Relaxed structures: InAl5As4P2

Hydrostatic pressure was applied to InAl5As4P2. The atoms and the lattice relaxed at each pressure.

InAl5As4P2 (P3m1), relaxed in HSE06 (VASP):
{"group": "P3m1", "cell": {"a": 4.008, "c": 19.753}, "sites": [["Al", "1a", 0, 0, 0.1699], ["Al", "1a", 0, 0, 0.5033], ["Al", "1c", "2/3", "1/3", 0.0033], ["Al", "1c", "2/3", "1/3", 0.3365], ["Al", "1c", "2/3", "1/3", 0.6606], ["As", "1a", 0, 0, 0.2947], ["As", "1a", 0, 0, 0.9619], ["As", "1c", "2/3", "1/3", 0.1281], ["As", "1c", "2/3", "1/3", 0.4612], ["In", "1a", 0, 0, 0.8285], ["P", "1a", 0, 0, 0.6237], ["P", "1c", "2/3", "1/3", 0.7804]]}

InAl5As4P2 (P3m1), at 2 GPa, relaxed in HSE06 (VASP):
{"group": "P3m1", "cell": {"a": 3.974, "c": 19.598}, "sites": [["Al", "1a", 0, 0, 0.1699], ["Al", "1a", 0, 0, 0.5033], ["Al", "1c", "2/3", "1/3", 0.0033], ["Al", "1c", "2/3", "1/3", 0.3364], ["Al", "1c", "2/3", "1/3", 0.6604], ["As", "1a", 0, 0, 0.2946], ["As", "1a", 0, 0, 0.962], ["As", "1c", "2/3", "1/3", 0.1281], ["As", "1c", "2/3", "1/3", 0.4611], ["In", "1a", 0, 0, 0.8287], ["P", "1a", 0, 0, 0.6237], ["P", "1c", "2/3", "1/3", 0.7803]]}

InAl5As4P2 (P3m1), at 2 GPa, relaxed in PBEsol (VASP):
{"group": "P3m1", "cell": {"a": 3.971, "c": 19.59}, "sites": [["Al", "1a", 0, 0, 0.1698], ["Al", "1a", 0, 0, 0.5037], ["Al", "1c", "2/3", "1/3", 0.003], ["Al", "1c", "2/3", "1/3", 0.3366], ["Al", "1c", "2/3", "1/3", 0.6605], ["As", "1a", 0, 0, 0.2946], ["As", "1a", 0, 0, 0.9615], ["As", "1c", "2/3", "1/3", 0.1278], ["As", "1c", "2/3", "1/3", 0.4613], ["In", "1a", 0, 0, 0.8286], ["P", "1a", 0, 0, 0.6242], ["P", "1c", "2/3", "1/3", 0.7804]]}

InAl5As4P2 (P3m1), at 2 GPa, relaxed in r2SCAN (VASP):
{"group": "P3m1", "cell": {"a": 3.973, "c": 19.621}, "sites": [["Al", "1a", 0, 0, 0.17], ["Al", "1a", 0, 0, 0.5032], ["Al", "1c", "2/3", "1/3", 0.0035], ["Al", "1c", "2/3", "1/3", 0.3365], ["Al", "1c", "2/3", "1/3", 0.6605], ["As", "1a", 0, 0, 0.2945], ["As", "1a", 0, 0, 0.9622], ["As", "1c", "2/3", "1/3", 0.1281], ["As", "1c", "2/3", "1/3", 0.4609], ["In", "1a", 0, 0, 0.8289], ["P", "1a", 0, 0, 0.6236], ["P", "1c", "2/3", "1/3", 0.7801]]}

InAl5As4P2 (P3m1), at 4 GPa, relaxed in HSE06 (VASP):
{"group": "P3m1", "cell": {"a": 3.944, "c": 19.458}, "sites": [["Al", "1a", 0, 0, 0.17], ["Al", "1a", 0, 0, 0.5032], ["Al", "1c", "2/3", "1/3", 0.0034], ["Al", "1c", "2/3", "1/3", 0.3364], ["Al", "1c", "2/3", "1/3", 0.6603], ["As", "1a", 0, 0, 0.2946], ["As", "1a", 0, 0, 0.962], ["As", "1c", "2/3", "1/3", 0.1281], ["As", "1c", "2/3", "1/3", 0.461], ["In", "1a", 0, 0, 0.8289], ["P", "1a", 0, 0, 0.6238], ["P", "1c", "2/3", "1/3", 0.7802]]}

InAl5As4P2 (P3m1), at 4 GPa, relaxed in PBEsol (VASP):
{"group": "P3m1", "cell": {"a": 3.94, "c": 19.446}, "sites": [["Al", "1a", 0, 0, 0.1699], ["Al", "1a", 0, 0, 0.5037], ["Al", "1c", "2/3", "1/3", 0.0031], ["Al", "1c", "2/3", "1/3", 0.3366], ["Al", "1c", "2/3", "1/3", 0.6603], ["As", "1a", 0, 0, 0.2946], ["As", "1a", 0, 0, 0.9616], ["As", "1c", "2/3", "1/3", 0.1278], ["As", "1c", "2/3", "1/3", 0.4613], ["In", "1a", 0, 0, 0.8288], ["P", "1a", 0, 0, 0.6242], ["P", "1c", "2/3", "1/3", 0.7802]]}

InAl5As4P2 (P3m1), at 4 GPa, relaxed in r2SCAN (VASP):
{"group": "P3m1", "cell": {"a": 3.943, "c": 19.482}, "sites": [["Al", "1a", 0, 0, 0.1701], ["Al", "1a", 0, 0, 0.5032], ["Al", "1c", "2/3", "1/3", 0.0035], ["Al", "1c", "2/3", "1/3", 0.3365], ["Al", "1c", "2/3", "1/3", 0.6603], ["As", "1a", 0, 0, 0.2945], ["As", "1a", 0, 0, 0.9622], ["As", "1c", "2/3", "1/3", 0.1281], ["As", "1c", "2/3", "1/3", 0.4609], ["In", "1a", 0, 0, 0.8291], ["P", "1a", 0, 0, 0.6236], ["P", "1c", "2/3", "1/3", 0.78]]}

InAl5As4P2 (P3m1), at 6 GPa, relaxed in HSE06 (VASP):
{"group": "P3m1", "cell": {"a": 3.916, "c": 19.332}, "sites": [["Al", "1a", 0, 0, 0.17], ["Al", "1a", 0, 0, 0.5032], ["Al", "1c", "2/3", "1/3", 0.0035], ["Al", "1c", "2/3", "1/3", 0.3364], ["Al", "1c", "2/3", "1/3", 0.6601], ["As", "1a", 0, 0, 0.2946], ["As", "1a", 0, 0, 0.9621], ["As", "1c", "2/3", "1/3", 0.1281], ["As", "1c", "2/3", "1/3", 0.461], ["In", "1a", 0, 0, 0.8291], ["P", "1a", 0, 0, 0.6238], ["P", "1c", "2/3", "1/3", 0.7801]]}

InAl5As4P2 (P3m1), at 6 GPa, relaxed in PBEsol (VASP):
{"group": "P3m1", "cell": {"a": 3.911, "c": 19.315}, "sites": [["Al", "1a", 0, 0, 0.1699], ["Al", "1a", 0, 0, 0.5037], ["Al", "1c", "2/3", "1/3", 0.0031], ["Al", "1c", "2/3", "1/3", 0.3366], ["Al", "1c", "2/3", "1/3", 0.6601], ["As", "1a", 0, 0, 0.2945], ["As", "1a", 0, 0, 0.9616], ["As", "1c", "2/3", "1/3", 0.1278], ["As", "1c", "2/3", "1/3", 0.4612], ["In", "1a", 0, 0, 0.829], ["P", "1a", 0, 0, 0.6242], ["P", "1c", "2/3", "1/3", 0.7801]]}

InAl5As4P2 (P3m1), at 6 GPa, relaxed in r2SCAN (VASP):
{"group": "P3m1", "cell": {"a": 3.915, "c": 19.356}, "sites": [["Al", "1a", 0, 0, 0.1701], ["Al", "1a", 0, 0, 0.5032], ["Al", "1c", "2/3", "1/3", 0.0036], ["Al", "1c", "2/3", "1/3", 0.3365], ["Al", "1c", "2/3", "1/3", 0.6602], ["As", "1a", 0, 0, 0.2945], ["As", "1a", 0, 0, 0.9622], ["As", "1c", "2/3", "1/3", 0.1281], ["As", "1c", "2/3", "1/3", 0.4608], ["In", "1a", 0, 0, 0.8293], ["P", "1a", 0, 0, 0.6236], ["P", "1c", "2/3", "1/3", 0.7799]]}

InAl5As4P2 (P3m1), at 6 GPa, relaxed in TM (VASP):
{"group": "P3m1", "cell": {"a": 3.898, "c": 19.3}, "sites": [["Al", "1a", 0, 0, 0.1702], ["Al", "1a", 0, 0, 0.5034], ["Al", "1c", "2/3", "1/3", 0.0037], ["Al", "1c", "2/3", "1/3", 0.3366], ["Al", "1c", "2/3", "1/3", 0.6598], ["As", "1a", 0, 0, 0.2945], ["As", "1a", 0, 0, 0.9622], ["As", "1c", "2/3", "1/3", 0.128], ["As", "1c", "2/3", "1/3", 0.4609], ["In", "1a", 0, 0, 0.8297], ["P", "1a", 0, 0, 0.6237], ["P", "1c", "2/3", "1/3", 0.7793]]}
